Relaxed structures: Hf3CN2

One point defect at a time was put into Hf3CN2: C vacancy; C interstitial. The perfect cell has 24 atoms. Its lattice was held, and the atoms relaxed.

Hf3CN2 (P21/m), relaxed in PBEsol (VASP):
{"group": "P2_1/m", "cell": {"a": 5.554, "b": 3.206, "c": 7.841, "beta": 90.03}, "sites": [["C", "2e", 0.4158, 0.75, 0.6685], ["Hf", "2e", 0.0859, 0.75, 0.8319], ["Hf", "2e", 0.253, 0.25, 0.5004], ["Hf", "2e", 0.4185, 0.75, 0.168], ["N", "2e", 0.0824, 0.75, 0.3295], ["N", "2e", 0.247, 0.25, 0.9989]]}

A neutral C vacancy in Hf3CN2 (P21/m), 24-atom cell, relaxed in r2SCAN (VASP):
23
Lattice="0 -6.4425 0 5.5844 -3.2212 -0.0015 -0.0021 3.2212 7.8811" pbc="T T T"
N 4.207 -8.855 0.001
N 4.207 -5.641 0.001
N 1.383 -0.805 0.016
Hf 5.097 -7.248 1.344
Hf 2.313 -5.669 1.304
Hf 5.147 -4.027 1.305
Hf 2.313 -2.384 1.304
C 3.264 -7.248 2.609
N 0.458 -5.636 2.595
N 0.458 -2.417 2.595
Hf 1.42 -0.805 3.93
Hf 4.194 -5.67 3.959
Hf 1.359 -4.027 3.972
Hf 4.194 -2.383 3.959
N 5.119 -7.248 5.249
N 5.127 -4.027 5.297
C 2.324 -2.418 5.27
C 2.324 0.808 5.27
Hf 3.239 -0.805 6.54
Hf 3.245 -4.027 6.555
Hf 0.483 -2.404 6.559
Hf 0.483 0.794 6.559
N 1.37 -0.805 7.872

A neutral C vacancy in Hf3CN2 (P21/m), 24-atom cell, relaxed in PBEsol (VASP):
23
Lattice="0 -6.4116 0 5.554 -3.2058 -0.0016 -0.0023 3.2058 7.8408" pbc="T T T"
N 4.176 -8.817 0.007
N 4.176 -5.609 0.007
N 1.381 -0.801 0.017
Hf 5.075 -7.213 1.331
Hf 2.296 -5.646 1.289
Hf 5.131 -4.007 1.291
Hf 2.296 -2.368 1.289
C 3.246 -7.213 2.599
N 0.457 -5.61 2.586
N 0.457 -2.405 2.586
Hf 4.177 -5.646 3.943
Hf 4.177 -2.368 3.943
Hf 1.405 -0.801 3.909
Hf 1.344 -4.007 3.95
N 5.09 -7.213 5.217
C 2.312 -2.408 5.236
C 2.312 0.806 5.236
N 5.095 -4.007 5.26
Hf 3.23 -4.007 6.528
Hf 0.474 -2.395 6.53
Hf 3.224 -0.801 6.514
Hf 0.474 0.792 6.53
N 1.371 -0.801 7.834

A neutral C interstitial in Hf3CN2 (P21/m), 24-atom cell, relaxed in r2SCAN (VASP):
25
Lattice="0 -6.4425 0 5.5844 -3.2212 -0.0015 -0.0021 3.2212 7.8811" pbc="T T T"
N 1.44 -7.1 0
N 4.02 -5.632 0.021
N 1.44 -4.164 0
N 4.198 -2.411 0.098
N 0.443 -2.411 1.346
Hf 2.331 -5.632 1.392
Hf 5.041 -7.336 1.46
Hf 5.041 -3.928 1.46
Hf 2.425 -2.411 1.459
C 3.244 -4.022 2.738
C 3.244 -0.799 2.738
N 0.434 0.81 2.717
C 0.448 -2.411 2.791
Hf 4.131 -5.632 4.049
Hf 1.397 -4.044 4.069
Hf 4.16 -2.411 4.087
Hf 1.397 -0.778 4.069
N 5.116 -3.993 5.42
C 2.306 -2.411 5.355
N 5.116 -0.828 5.42
C 2.277 0.81 5.416
Hf 3.226 -4.004 6.636
Hf 0.483 -2.411 6.614
Hf 3.226 -0.817 6.636
Hf 0.478 0.81 6.813

A neutral C interstitial in Hf3CN2 (P21/m), 24-atom cell, relaxed in PBEsol (VASP):
25
Lattice="0 -6.4116 0 5.554 -3.2058 -0.0016 -0.0023 3.2058 7.8408" pbc="T T T"
N 1.437 -7.066 0.011
N 3.994 -5.605 0.032
N 1.437 -4.144 0.011
N 4.169 -2.399 0.086
N 0.438 -2.399 1.306
Hf 5.013 -7.313 1.443
Hf 2.315 -5.605 1.39
Hf 5.013 -3.897 1.443
Hf 2.418 -2.399 1.443
C 3.227 -4.002 2.734
C 0.448 -2.399 2.739
C 3.227 -0.796 2.734
N 0.434 0.807 2.717
Hf 4.116 -5.605 4.029
Hf 1.384 -4.024 4.047
Hf 1.384 -0.774 4.047
Hf 4.144 -2.399 4.071
C 2.293 -2.399 5.325
N 5.088 -3.974 5.388
N 5.088 -0.825 5.388
C 2.263 0.807 5.385
Hf 3.211 -3.987 6.609
Hf 0.473 -2.399 6.588
Hf 3.211 -0.811 6.609
Hf 0.469 0.807 6.798
